Crystal record: KLi2SeCl (I4mm)

KLi2SeCl was derived from CsLi2SeCl (I4mm) by replacing Cs by K.

Method
The geometry is from HSE06 (VASP, 520 eV cutoff) under symmetry constraints. Values from r2SCAN (VASP) and the machine-learned potential PET-OMAD-S follow a separate relaxation.

Computing times, on virtual CPUs of a shared Intel Xeon server
Method | k-points | One run
HSE06 (VASP) | 5×5×5 | 9.9 min on 2 CPUs
r2SCAN (VASP) | 6×6×6 | 91 s on 1 CPU
SCAN+rVV10 (VASP) | 6×6×6 | 96 s on 1 CPU
LAK (VASP) | 6×6×6 | 1.8 min on 1 CPU
RS-DDH (VASP) | 3×3×3 | 78 s on 1 CPU
HSE06+BSE (VASP) | 6×6×6 | 12 min on 16 CPUs
PET-OMAD-S | n/a | under 1 s on 1 CPU
One run is the wall time to compute the 5-atom cell from scratch, at fixed geometry with those k-points, plus any analysis of its bands, orbitals and charges, which differs between methods. One run of RS-DDH (VASP) leaves out the run for its permittivity. Semilocal runs correct the energies, forces and stresses of HSE06 (VASP) for a coarse k-mesh, and a single run's time leaves them out. The time of a method with +BSE in its name includes its semilocal bands and screening, but not the run whose gap it borrows.

A machine-learned potential finds that this structure, once disturbed, distorts and gains at least 14 meV per atom.

Structure
The crystal is tetragonal (I4mm). Its primitive cell in POSCAR format:
KLi2SeCl
1.0
0 -4.185 0
-4.185 0 0
2.0925 -2.0925 -6.7455
Li Cl Se K
2 1 1 1
Direct
0.7333 0.7667 0.5334
0.2333 0.2667 0.5334
0.3339 0.6661 0.3321
0.6355 0.3645 0.7289
0.011 0.989 0.978

Properties
Band gap (eV): HSE06 gives 3.69, r2SCAN gives 3.30
Formation energy (eV/atom): HSE06 gives −1.576, r2SCAN gives −1.677, PET-OMAD-S gives −1.473
Volume per atom (Å³): HSE06 gives 23.63, r2SCAN gives 23.08, PET-OMAD-S gives 22.56
Harmonic-mean electron mass (m_e): r2SCAN gives 0.441
Harmonic-mean hole mass (m_e): r2SCAN gives 1.55
Highest TO phonon at Γ (cm⁻¹): PET-OMAD-S gives 416

In HSE06 the gap is indirect; the conduction edge is mainly Cl s, Se s and K s. The hybrid RS-DDH in the program VASP disagrees on the band gap, giving 4.80 eV. Excitons were added by the Bethe-Salpeter equation (HSE06+BSE, in VASP), on r2SCAN bands moved rigidly to the gap of HSE06. In tests, such excitons' binding energies lay 10 to 90% above those of published calculations. The ions are held still. In a polar crystal their screening weakens the real binding, at times severalfold if it is well under 1 eV. The equation's k-mesh and limited bands can put its refractive index 5% off, or 10% near the absorption edge. HSE06's gap is often 1 to 3 eV too narrow in a wide-gap crystal, and about 1 eV in a thin film, which puts the excitons too low by as much, and an index up to 15% too high. In HSE06+BSE, the lowest direct exciton's binding energy is 0.70 eV, the lowest bright exciton's energy is 3.13 eV and the mean refractive index at 589 nm is 2.03. The binding energy counts from the smallest direct gap, and that exciton is bright.

Stability
At 0 K, PBEsol in the program Quantum ESPRESSO finds it unstable against strain.